Relaxed structures: AgTeO3

In AgTeO3, one Te atom in 8 (6-fold site) was replaced by As, Br or Bi. All runs used one cell of 40 atoms, in which the atoms and the lattice relaxed.

AgTeO3 (P21/m), relaxed in r2SCANh:
{"group": "P2_1/m", "cell": {"a": 5.476, "b": 7.389, "c": 6.93, "beta": 101.29}, "sites": [["Ag", "2a", 0, 0, 0], ["Ag", "2e", 0.4348, 0.75, 0.1812], ["O", "2e", 0.0943, 0.25, 0.5624], ["O", "2e", 0.341, 0.25, 0.0571], ["O", "4f", 0.225, 0.5094, 0.3252], ["O", "4f", 0.2628, 0.5641, 0.72], ["Te", "2c", 0, 0, 0.5], ["Te", "2e", 0.4839, 0.25, 0.3188]]}

As substituting for Te (6-fold site) in AgTeO3 (P21/m), 1 in 8, spin-polarized, relaxed in r2SCAN:
{"group": "P-1", "cell": {"a": 7.782, "b": 9.081, "c": 9.227, "alpha": 106.41, "beta": 108.56, "gamma": 106.9}, "sites": [["Ag", "1a", 0, 0, 0], ["Ag", "1g", 0, 0.5, 0.5], ["Ag", "2i", 0.0105, 0.2599, 0.7569], ["Ag", "2i", 0.1762, 0.2438, 0.4878], ["Ag", "2i", 0.1858, 0.749, 0.9902], ["As", "1e", 0.5, 0.5, 0], ["O", "2i", 0.0535, 0.4902, 0.2252], ["O", "2i", 0.0553, 0.9996, 0.7349], ["O", "2i", 0.2727, 0.8083, 0.7406], ["O", "2i", 0.2781, 0.3063, 0.2385], ["O", "2i", 0.2841, 0.0078, 0.5594], ["O", "2i", 0.2909, 0.499, 0.0549], ["O", "2i", 0.311, 0.806, 0.2956], ["O", "2i", 0.3172, 0.5423, 0.5549], ["O", "2i", 0.3253, 0.3117, 0.8076], ["O", "2i", 0.3254, 0.0493, 0.0517], ["O", "2i", 0.4333, 0.6359, 0.8927], ["O", "2i", 0.4403, 0.1436, 0.389], ["Te", "1f", 0.5, 0, 0.5], ["Te", "2i", 0.3228, 0.5477, 0.2863], ["Te", "2i", 0.3261, 0.0597, 0.8008], ["Te", "2i", 0.4928, 0.7453, 0.7521]]}

As substituting for Te (6-fold site) in AgTeO3 (P21/m), 1 in 8, spin-polarized, relaxed in PBEsol:
{"group": "P-1", "cell": {"a": 7.721, "b": 9.096, "c": 9.213, "alpha": 106.98, "beta": 108.05, "gamma": 107.44}, "sites": [["Ag", "1a", 0, 0, 0], ["Ag", "1g", 0, 0.5, 0.5], ["Ag", "2i", 0.0104, 0.2601, 0.7586], ["Ag", "2i", 0.1766, 0.2423, 0.4929], ["Ag", "2i", 0.1858, 0.749, 0.9927], ["As", "1e", 0.5, 0.5, 0], ["O", "2i", 0.0478, 0.4877, 0.2272], ["O", "2i", 0.049, 0.9962, 0.7367], ["O", "2i", 0.2678, 0.8039, 0.7386], ["O", "2i", 0.2736, 0.3025, 0.2376], ["O", "2i", 0.2763, 0.001, 0.5557], ["O", "2i", 0.2847, 0.4926, 0.0517], ["O", "2i", 0.3114, 0.803, 0.2895], ["O", "2i", 0.3136, 0.5355, 0.5528], ["O", "2i", 0.3223, 0.0425, 0.0506], ["O", "2i", 0.3253, 0.3097, 0.8016], ["O", "2i", 0.4354, 0.6413, 0.8989], ["O", "2i", 0.4409, 0.1485, 0.3948], ["Te", "1f", 0.5, 0, 0.5], ["Te", "2i", 0.3219, 0.5478, 0.288], ["Te", "2i", 0.3248, 0.0596, 0.8017], ["Te", "2i", 0.4929, 0.7452, 0.7519]]}

As substituting for Te (6-fold site) in AgTeO3 (P21/m), 1 in 8, spin-polarized, relaxed in r2SCANh:
{"group": "P-1", "cell": {"a": 7.78, "b": 9.045, "c": 9.199, "alpha": 106.31, "beta": 108.87, "gamma": 106.6}, "sites": [["Ag", "1a", 0, 0, 0], ["Ag", "1g", 0, 0.5, 0.5], ["Ag", "2i", 0.0105, 0.2591, 0.7572], ["Ag", "2i", 0.1796, 0.2443, 0.4862], ["Ag", "2i", 0.1883, 0.7484, 0.9885], ["As", "1e", 0.5, 0.5, 0], ["O", "2i", 0.0554, 0.4923, 0.224], ["O", "2i", 0.0574, 0.0011, 0.7338], ["O", "2i", 0.2756, 0.8108, 0.7416], ["O", "2i", 0.2792, 0.3078, 0.238], ["O", "2i", 0.2874, 0.0102, 0.5608], ["O", "2i", 0.2941, 0.5023, 0.0564], ["O", "2i", 0.3104, 0.8068, 0.2973], ["O", "2i", 0.3194, 0.545, 0.5547], ["O", "2i", 0.3243, 0.312, 0.8094], ["O", "2i", 0.3259, 0.0517, 0.0511], ["O", "2i", 0.4336, 0.6341, 0.8904], ["O", "2i", 0.4399, 0.1417, 0.3867], ["Te", "1f", 0.5, 0, 0.5], ["Te", "2i", 0.3233, 0.5483, 0.2862], ["Te", "2i", 0.327, 0.0601, 0.8009], ["Te", "2i", 0.4934, 0.7453, 0.7521]]}

As substituting for Te (6-fold site) in AgTeO3 (P21/m), 1 in 8, spin-polarized, relaxed in HSE06:
{"group": "P-1", "cell": {"a": 7.868, "b": 9.079, "c": 9.258, "alpha": 106.07, "beta": 109.13, "gamma": 106.73}, "sites": [["Ag", "1a", 0, 0, 0], ["Ag", "1g", 0, 0.5, 0.5], ["Ag", "2i", 0.0116, 0.2601, 0.7587], ["Ag", "2i", 0.1861, 0.2446, 0.4851], ["Ag", "2i", 0.1959, 0.7481, 0.9884], ["As", "1e", 0.5, 0.5, 0], ["O", "2i", 0.0575, 0.4894, 0.2207], ["O", "2i", 0.0598, 0.9986, 0.7312], ["O", "2i", 0.281, 0.8139, 0.7445], ["O", "2i", 0.2847, 0.3108, 0.2405], ["O", "2i", 0.2948, 0.0156, 0.5653], ["O", "2i", 0.3006, 0.5076, 0.0604], ["O", "2i", 0.3067, 0.8065, 0.3012], ["O", "2i", 0.3166, 0.5477, 0.555], ["O", "2i", 0.3206, 0.3119, 0.8133], ["O", "2i", 0.3238, 0.0541, 0.051], ["O", "2i", 0.4343, 0.6333, 0.8892], ["O", "2i", 0.4407, 0.1405, 0.3854], ["Te", "1f", 0.5, 0, 0.5], ["Te", "2i", 0.3232, 0.5487, 0.2863], ["Te", "2i", 0.3269, 0.0602, 0.8013], ["Te", "2i", 0.4934, 0.7454, 0.7523]]}

Br substituting for Te (6-fold site) in AgTeO3 (P21/m), 1 in 8, spin-polarized, relaxed in r2SCAN:
40
Lattice="3.9712 0.1796 6.7011 -5.3854 7.42 0.2617 -5.6118 -7.5854 0.0021" pbc="T T T"
Ag -5.477 0.018 0.186
Ag -5.564 3.671 0.29
O -3.943 -5.628 0.394
O -4.02 1.849 0.498
Ag -3.355 -1.701 1.237
Ag -8.703 -1.925 1.395
O -2.048 3.426 1.608
O -1.813 0.586 1.859
O 0.81 -0.131 2.144
O -7.335 0.438 2.073
O -7.424 3.181 2.119
Te -3.42 -5.713 2.154
Te -3.192 2.063 2.185
O -4.849 -3.493 2.337
O -4.814 3.885 2.323
O -4.71 -0.236 2.481
O -1.324 -1.814 2.954
Te -0.87 -3.711 3.326
O -6.752 -1.881 3.293
Te -0.649 0.021 3.379
Br -6.049 -3.565 3.512
Te -6.171 0.022 3.629
O -0.228 1.781 3.845
O -5.651 1.868 3.907
O -2.285 -3.847 4.527
O -2.285 0.103 4.543
Te -3.433 -1.545 4.713
O -7.662 0.15 4.759
O -5.192 -3.37 4.934
O 0.328 -0.593 4.91
Te -3.521 5.34 4.86
O -2.413 3.663 5.064
O -5.058 4.139 5.066
O -5.014 -0.421 5.162
Ag 1.525 1.805 5.475
Ag -3.741 1.903 5.753
O 2.251 -1.842 6.43
O -2.998 -1.679 6.497
Ag 3.74 0.362 6.709
Ag -2.058 -4.201 6.756

Br substituting for Te (6-fold site) in AgTeO3 (P21/m), 1 in 8, spin-polarized, relaxed in PBEsol:
40
Lattice="3.9753 0.131 6.6608 -5.3651 7.421 0.1909 -5.5312 -7.5434 0.0048" pbc="T T T"
Ag -5.472 0.046 0.147
Ag -5.51 3.675 0.226
O -3.976 1.858 0.432
O -9.25 1.807 0.534
Ag -3.311 -1.623 1.188
Ag -8.595 -1.937 1.416
O -1.985 3.401 1.642
O -1.766 0.582 1.823
O -7.24 0.45 1.954
O -7.33 3.191 2.016
Te -3.38 -5.704 2.129
O 0.848 -0.143 2.111
Te -3.208 2.039 2.168
O -4.713 3.873 2.233
O -4.749 -3.537 2.27
O -4.599 -0.21 2.399
O -1.304 -1.825 2.925
O -6.692 -1.87 3.171
Te -0.822 -3.72 3.319
Te -0.628 0.01 3.361
Br -5.975 -3.629 3.457
Te -6.115 -0.002 3.539
O -0.15 1.8 3.824
O -5.567 1.857 3.857
O -2.267 -3.846 4.523
O -2.257 0.118 4.52
Te -3.418 -1.615 4.646
O -7.646 0.144 4.663
O 0.371 -3.28 4.804
Te -3.441 5.363 4.755
O -5.075 -3.354 4.884
O 0.37 -0.574 4.901
O -2.336 3.647 4.946
O -4.995 -0.454 5.098
Ag 1.562 1.805 5.423
Ag -3.659 1.91 5.642
O 2.297 -1.861 6.417
O -2.984 -1.724 6.449
Ag -1.997 -4.204 6.713
Ag 3.683 0.4 6.659

Br substituting for Te (6-fold site) in AgTeO3 (P21/m), 1 in 8, spin-polarized, relaxed in r2SCANh:
40
Lattice="3.9544 0.2075 6.6916 -5.3657 7.394 0.2948 -5.6219 -7.5806 -0.0096" pbc="T T T"
Ag -0.204 0.156 0.009
Ag -5.465 0.011 0.196
Ag -5.564 3.658 0.314
O -3.954 -5.613 0.405
O -4.03 1.853 0.522
Ag -3.347 -1.722 1.254
Ag -8.689 -1.921 1.398
O -2.058 3.423 1.607
O -1.825 0.589 1.862
O 0.794 -0.125 2.146
O -7.337 0.435 2.111
Te -3.431 -5.694 2.154
Te -3.181 2.063 2.187
O -7.433 3.169 2.159
O -4.837 3.876 2.339
O -4.865 -3.478 2.351
O -4.727 -0.238 2.497
O -1.328 -1.8 2.954
Te -0.885 -3.691 3.311
O -6.734 -1.887 3.319
Te -0.656 0.027 3.369
Br -6.055 -3.533 3.515
Te -6.164 0.032 3.646
O -0.255 1.775 3.826
O -5.661 1.867 3.913
O -2.282 -3.823 4.516
O -2.282 0.098 4.531
Te -3.426 -1.522 4.713
O -7.638 0.139 4.776
O -5.207 -3.36 4.926
O 0.32 -0.596 4.889
Te -3.523 5.328 4.879
O -2.415 3.66 5.096
O -5.044 4.127 5.064
O -5.001 -0.41 5.159
Ag 1.492 1.811 5.472
Ag -3.759 1.903 5.768
O 2.236 -1.831 6.407
O -2.992 -1.657 6.488
Ag -2.073 -4.17 6.75

Br substituting for Te (6-fold site) in AgTeO3 (P21/m), 1 in 8, spin-polarized, relaxed in HSE06:
40
Lattice="3.9947 0.2238 6.7931 -5.389 7.4241 0.2973 -5.689 -7.6421 -0.0203" pbc="T T T"
Ag -0.172 0.153 0.01
Ag -5.522 -0.012 0.214
Ag -5.658 3.661 0.332
O -3.981 -5.641 0.451
O -4.053 1.828 0.533
Ag -3.366 -1.758 1.308
Ag -8.711 -1.969 1.444
O -2.071 3.413 1.62
O -2.12 -4.259 1.938
O -1.848 0.579 1.894
Te -3.468 -5.727 2.197
O 0.782 -0.134 2.151
O -7.399 0.423 2.196
Te -3.192 2.05 2.185
O -4.914 3.866 2.344
O -4.931 -3.518 2.391
O -4.786 -0.245 2.536
O -1.343 -1.811 2.999
Te -0.896 -3.705 3.349
O -6.761 -1.922 3.389
Te -0.65 0.019 3.387
Br -6.099 -3.54 3.562
Te -6.194 0.038 3.71
O -0.256 1.767 3.83
O -5.708 1.876 3.961
O -2.261 -3.805 4.589
O -2.267 0.087 4.574
Te -3.42 -1.503 4.775
O 0.343 -0.612 4.893
O -7.644 0.107 4.867
O -5.243 -3.387 4.954
Te -3.53 5.345 4.958
O -5.04 4.138 5.074
O -4.997 -0.39 5.197
O -2.419 3.683 5.219
Ag 1.438 1.78 5.53
Ag -3.829 1.932 5.836
O 2.206 -1.84 6.487
O -3.007 -1.623 6.554
Ag -2.125 -4.188 6.824

Bi substituting for Te (6-fold site) in AgTeO3 (P21/m), 1 in 8, spin-polarized, relaxed in r2SCAN:
{"group": "P-1", "cell": {"a": 7.803, "b": 9.322, "c": 9.33, "alpha": 107.33, "beta": 108.91, "gamma": 106.15}, "sites": [["Ag", "1a", 0, 0, 0], ["Ag", "1g", 0, 0.5, 0.5], ["Ag", "2i", 0.0072, 0.2281, 0.762], ["Ag", "2i", 0.1847, 0.5028, 0.2412], ["Ag", "2i", 0.1861, 0.9876, 0.7413], ["Bi", "1f", 0.5, 0, 0.5], ["O", "2i", 0.0463, 0.2585, 0.4779], ["O", "2i", 0.0465, 0.7375, 0.9777], ["O", "2i", 0.2502, 0.0619, 0.4838], ["O", "2i", 0.2741, 0.5552, 0.9894], ["O", "2i", 0.2753, 0.738, 0.8092], ["O", "2i", 0.2865, 0.252, 0.3063], ["O", "2i", 0.3061, 0.7814, 0.2879], ["O", "2i", 0.3116, 0.5604, 0.5457], ["O", "2i", 0.3194, 0.0608, 0.04], ["O", "2i", 0.3251, 0.2987, 0.8042], ["O", "2i", 0.4286, 0.891, 0.6541], ["O", "2i", 0.439, 0.3957, 0.1418], ["Te", "1e", 0.5, 0.5, 0], ["Te", "2i", 0.3127, 0.2958, 0.54], ["Te", "2i", 0.3148, 0.7903, 0.0479], ["Te", "2i", 0.497, 0.7506, 0.7551]]}

Bi substituting for Te (6-fold site) in AgTeO3 (P21/m), 1 in 8, spin-polarized, relaxed in PBEsol:
{"group": "P-1", "cell": {"a": 7.762, "b": 9.33, "c": 9.346, "alpha": 107.92, "beta": 107.05, "gamma": 108.36}, "sites": [["Ag", "1a", 0, 0, 0], ["Ag", "1g", 0, 0.5, 0.5], ["Ag", "2i", 0.0061, 0.7667, 0.1893], ["Ag", "2i", 0.195, 0.2485, 0.5041], ["Ag", "2i", 0.1961, 0.7499, 0.9752], ["Bi", "1e", 0.5, 0.5, 0], ["O", "2i", 0.0385, 0.9761, 0.7315], ["O", "2i", 0.0388, 0.4799, 0.2535], ["O", "2i", 0.2445, 0.4799, 0.0552], ["O", "2i", 0.2667, 0.9844, 0.548], ["O", "2i", 0.2739, 0.8084, 0.7339], ["O", "2i", 0.2791, 0.3045, 0.2471], ["O", "2i", 0.2998, 0.2836, 0.7732], ["O", "2i", 0.3116, 0.5405, 0.5547], ["O", "2i", 0.3118, 0.0365, 0.0559], ["O", "2i", 0.3256, 0.8033, 0.2911], ["O", "2i", 0.4307, 0.6582, 0.8934], ["O", "2i", 0.4377, 0.1466, 0.3999], ["Te", "1f", 0.5, 0, 0.5], ["Te", "2i", 0.309, 0.5427, 0.2947], ["Te", "2i", 0.3124, 0.0522, 0.7859], ["Te", "2i", 0.4986, 0.7545, 0.7493]]}
